Relaxed structures: CuInO3

Films of CuInO3 with (11-20) faces were cut to different thicknesses. Each has the bulk's composition, and bare surfaces. Indices refer to the conventional cell of the ordered crystal (R3m). The in-plane lattice was held at the bulk's, and all atoms relaxed.

CuInO3 (R3m), relaxed in r2SCAN+D4:
{"group": "R3m", "cell": {"a": 3.392, "c": 16.83}, "sites": [["Cu", "3a", 0, 0, 0.9998], ["In", "3a", 0, 0, 0.5042], ["O", "3a", 0, 0, 0.1091], ["O", "3a", 0, 0, 0.6609], ["O", "3a", 0, 0, 0.8909]]}

The (11-20) surface of CuInO3 (R3m), 5.1 Å film, relaxed in r2SCAN:
15
Lattice="5.9503 -0.0096 0 -1.9357 5.5647 0 0 0 16.3962" pbc="T T F"
O -1.44 4.696 6.435
O 0.729 3.447 6.512
O 3.301 2.023 6.57
In 0.88 5.521 6.569
Cu -1.003 2.937 6.768
O 1.677 0.603 8.198
O -0.451 1.816 8.198
In 1.944 2.741 8.198
O 2.301 4.913 8.198
Cu 4.018 5.52 8.198
Cu -1.003 2.937 9.628
O 3.301 2.023 9.826
In 0.88 5.521 9.827
O 0.729 3.447 9.884
O -1.44 4.696 9.961

The (11-20) surface of CuInO3 (R3m), 5.1 Å film, relaxed in PBEsol:
15
Lattice="5.9663 -0.001 0 -1.9329 5.5567 0 0 0 16.3962" pbc="T T F"
O -1.423 4.701 6.446
O 0.733 3.432 6.503
O 3.31 2.03 6.56
In 0.887 5.513 6.571
Cu -1.009 2.931 6.779
O 1.681 0.615 8.198
O -0.45 1.815 8.198
In 1.954 2.746 8.198
O 2.317 4.906 8.198
Cu 4.042 5.516 8.198
Cu -1.009 2.931 9.617
O 3.31 2.03 9.836
In 0.887 5.513 9.826
O 0.733 3.432 9.894
O -1.423 4.701 9.95

The (11-20) surface of CuInO3 (R3m), 5.1 Å film, relaxed in r2SCAN+D4:
15
Lattice="5.9417 -0.007 0 -1.9305 5.5498 0 0 0 16.3962" pbc="T T F"
O -1.447 4.689 6.43
O 0.728 3.441 6.51
O 3.295 2.022 6.572
In 0.893 5.509 6.567
Cu -1.003 2.933 6.771
O 1.68 0.589 8.198
O -0.443 1.814 8.198
In 1.934 2.73 8.198
O 2.303 4.897 8.198
Cu 4.019 5.498 8.198
Cu -1.003 2.933 9.626
O 3.295 2.022 9.824
In 0.893 5.509 9.829
O 0.728 3.441 9.887
O -1.447 4.689 9.966

The (11-20) surface of CuInO3 (R3m), 6.8 Å film, relaxed in r2SCAN:
20
Lattice="5.9503 -0.0096 0 -1.9357 5.5647 0 0 0 18.0944" pbc="T T F"
O 0.74 3.41 6.448
O 3.303 1.995 6.518
O -1.373 4.71 6.541
Cu -0.99 2.893 6.736
In 0.79 5.502 6.666
In 2.001 2.773 8.056
Cu -0.003 0.029 8.203
O -0.556 1.819 8.184
O 2.292 4.95 8.187
O 1.701 0.661 8.371
O 0.734 3.443 9.724
O 3.26 2.168 9.907
Cu -0.971 2.812 9.891
O -1.523 4.601 9.91
In 1.033 5.556 10.039
Cu -0.022 0.11 11.358
In 1.758 2.72 11.428
O 1.708 0.628 11.647
O -0.405 1.927 11.553
O 2.335 4.777 11.576

The (11-20) surface of CuInO3 (R3m), 6.8 Å film, relaxed in PBEsol:
20
Lattice="5.9663 -0.001 0 -1.9329 5.5567 0 0 0 18.0944" pbc="T T F"
O 0.743 3.4 6.429
O 3.316 2.001 6.509
O -1.362 4.711 6.562
Cu -0.995 2.889 6.742
In 0.803 5.496 6.675
In 2.006 2.773 8.047
Cu -0.002 0.024 8.21
O -0.553 1.824 8.187
O 2.307 4.943 8.191
O 1.705 0.665 8.379
O 0.739 3.444 9.716
O 3.274 2.165 9.903
Cu -0.968 2.802 9.884
O -1.519 4.602 9.907
In 1.039 5.551 10.047
Cu -0.029 0.111 11.352
In 1.77 2.717 11.419
O -0.396 1.932 11.533
O 2.349 4.779 11.586
O 1.71 0.622 11.666

The (11-20) surface of CuInO3 (R3m), 6.8 Å film, relaxed in r2SCAN+D4:
20
Lattice="5.9417 -0.007 0 -1.9305 5.5498 0 0 0 18.0944" pbc="T T F"
O 3.299 1.992 6.518
O 0.742 3.399 6.451
O -1.371 4.701 6.54
Cu -0.988 2.885 6.738
In 0.792 5.489 6.665
In 2.002 2.767 8.059
Cu -0.003 0.028 8.206
O -0.558 1.814 8.187
O 2.291 4.939 8.189
O 1.7 0.658 8.372
O 0.735 3.433 9.723
O 3.257 2.164 9.906
Cu -0.968 2.803 9.889
O -1.523 4.589 9.908
In 1.037 5.542 10.035
Cu -0.023 0.11 11.356
In 1.758 2.714 11.429
O 1.707 0.624 11.643
O -0.406 1.927 11.554
O 2.334 4.767 11.576

The (11-20) surface of CuInO3 (R3m), 8.5 Å film, relaxed in r2SCAN:
25
Lattice="5.9503 -0.0096 0 -1.9357 5.5647 0 0 0 19.7925" pbc="T T F"
O 0.646 3.453 6.409
O -1.429 4.916 6.424
O 3.255 2.024 6.581
In 0.859 5.516 6.604
Cu 4.879 3.029 6.764
O 2.37 4.746 7.977
O -0.45 1.983 8.102
In 1.85 2.609 8.092
Cu -1.858 5.339 8.165
O 1.784 0.405 8.415
O 5.525 0.128 9.896
O 3.375 2.127 9.896
Cu -0.76 2.455 9.896
O 0.876 3.318 9.896
In 1.403 5.496 9.896
O 1.784 0.405 11.378
Cu -1.858 5.339 11.627
O -0.45 1.983 11.69
In 1.85 2.609 11.701
O 2.37 4.746 11.815
Cu 4.879 3.029 13.029
O 3.255 2.024 13.211
In 0.859 5.516 13.189
O 0.646 3.453 13.383
O -1.429 4.916 13.368

The (11-20) surface of CuInO3 (R3m), 8.5 Å film, relaxed in PBEsol:
25
Lattice="5.9663 -0.001 0 -1.9329 5.5567 0 0 0 19.7925" pbc="T T F"
O 0.655 3.449 6.417
O -1.429 4.896 6.429
O 3.268 2.036 6.575
In 0.874 5.514 6.61
Cu 4.895 3.041 6.783
O 2.386 4.746 7.991
O -0.446 1.961 8.098
In 1.864 2.609 8.099
Cu -1.855 5.335 8.169
O 1.787 0.407 8.415
O 5.54 0.178 9.896
O 3.378 2.13 9.896
Cu -0.76 2.435 9.896
O 0.874 3.315 9.896
In 1.409 5.491 9.896
O 1.787 0.407 11.377
Cu -1.855 5.335 11.624
O -0.446 1.961 11.694
In 1.864 2.609 11.694
O 2.386 4.746 11.802
Cu 4.895 3.041 13.009
O 3.268 2.036 13.217
In 0.874 5.514 13.182
O 0.655 3.449 13.375
O -1.429 4.896 13.364

The (11-20) surface of CuInO3 (R3m), 8.5 Å film, relaxed in r2SCAN+D4:
25
Lattice="5.9417 -0.007 0 -1.9305 5.5498 0 0 0 19.7925" pbc="T T F"
O 0.649 3.44 6.414
O -1.425 4.906 6.427
O 3.251 2.021 6.584
In 0.863 5.502 6.605
Cu 4.872 3.022 6.766
O 2.37 4.735 7.981
O -0.453 1.977 8.106
In 1.849 2.602 8.098
Cu -1.851 5.324 8.168
O 1.784 0.403 8.417
O 5.519 0.128 9.896
O 3.366 2.129 9.896
Cu -0.763 2.455 9.896
O 0.871 3.314 9.896
In 1.405 5.483 9.896
O 1.784 0.403 11.376
Cu -1.851 5.324 11.624
O -0.453 1.977 11.686
In 1.849 2.602 11.695
O 2.37 4.735 11.812
Cu 4.872 3.022 13.027
O 3.251 2.021 13.209
In 0.863 5.502 13.187
O 0.649 3.44 13.379
O -1.425 4.906 13.366

The (11-20) surface of CuInO3 (R3m), 10.2 Å film, relaxed in r2SCAN:
30
Lattice="5.9503 -0.0096 0 -1.9357 5.5647 0 0 0 21.4906" pbc="T T F"
O 0.641 3.486 6.406
O -1.501 4.861 6.527
O 3.26 2.004 6.59
In 0.92 5.51 6.688
Cu 4.884 3.027 6.803
O -0.367 1.928 8.079
In 1.813 2.574 8.075
O 2.361 4.716 8.124
Cu 4.081 5.315 8.277
O 1.78 0.327 8.472
O 3.369 2.032 9.631
Cu -0.82 2.522 9.814
O 5.567 0.299 10.026
O 0.892 3.243 9.96
In 1.377 5.414 9.99
O 1.86 0.461 11.531
In 2.345 2.632 11.5
O 4.6 3.081 11.465
Cu -1.788 5.304 11.677
O 2.401 4.815 11.86
O 0.812 3.109 13.018
Cu 5.049 2.533 13.214
O 3.329 1.934 13.367
O -1.335 4.71 13.412
In 0.845 5.356 13.416
Cu 5.852 0.245 14.688
In 1.888 2.727 14.802
O 2.293 4.786 14.901
O -0.533 2.079 14.964
O 1.609 0.704 15.085

The (11-20) surface of CuInO3 (R3m), 10.2 Å film, relaxed in PBEsol:
30
Lattice="5.9663 -0.001 0 -1.9329 5.5567 0 0 0 21.4906" pbc="T T F"
O 0.649 3.472 6.409
O -1.484 4.849 6.541
O 3.274 2.011 6.583
In 0.916 5.503 6.698
Cu 4.9 3.027 6.818
O -0.365 1.904 8.078
In 1.827 2.579 8.074
O 2.376 4.721 8.129
Cu 4.098 5.329 8.285
O 1.781 0.341 8.487
O 3.381 2.031 9.636
Cu -0.816 2.508 9.815
O 5.581 0.335 10.033
O 0.899 3.238 9.952
In 1.386 5.407 9.996
O 1.865 0.459 11.538
In 2.352 2.628 11.495
O 4.615 3.113 11.458
Cu -1.782 5.286 11.675
O 2.415 4.809 11.854
O 0.814 3.119 13.004
Cu 5.064 2.551 13.206
O 3.343 1.942 13.362
O -1.331 4.683 13.412
In 0.861 5.357 13.417
Cu 5.867 0.248 14.673
In 1.882 2.725 14.792
O -0.518 2.07 14.95
O 2.307 4.789 14.908
O 1.616 0.694 15.082

The (11-20) surface of CuInO3 (R3m), 10.2 Å film, relaxed in r2SCAN+D4:
30
Lattice="5.9417 -0.007 0 -1.9305 5.5498 0 0 0 21.4906" pbc="T T F"
O 0.644 3.477 6.41
O -1.502 4.85 6.532
O 3.257 2.002 6.594
In 0.93 5.496 6.693
Cu 4.877 3.022 6.807
O -0.367 1.922 8.083
In 1.81 2.566 8.08
O 2.361 4.703 8.132
Cu 4.078 5.301 8.283
O 1.779 0.324 8.475
O 3.364 2.031 9.631
Cu -0.819 2.517 9.814
O 5.56 0.301 10.028
O 0.89 3.236 9.962
In 1.376 5.402 9.993
O 1.855 0.461 11.529
In 2.341 2.627 11.498
O 4.595 3.076 11.463
Cu -1.784 5.292 11.676
O 2.398 4.806 11.859
O 0.814 3.099 13.016
Cu 5.043 2.526 13.207
O 3.326 1.928 13.359
O -1.332 4.697 13.408
In 0.845 5.341 13.41
Cu 5.843 0.247 14.683
In 1.895 2.721 14.798
O 2.292 4.777 14.896
O -0.537 2.075 14.958
O 1.609 0.702 15.08
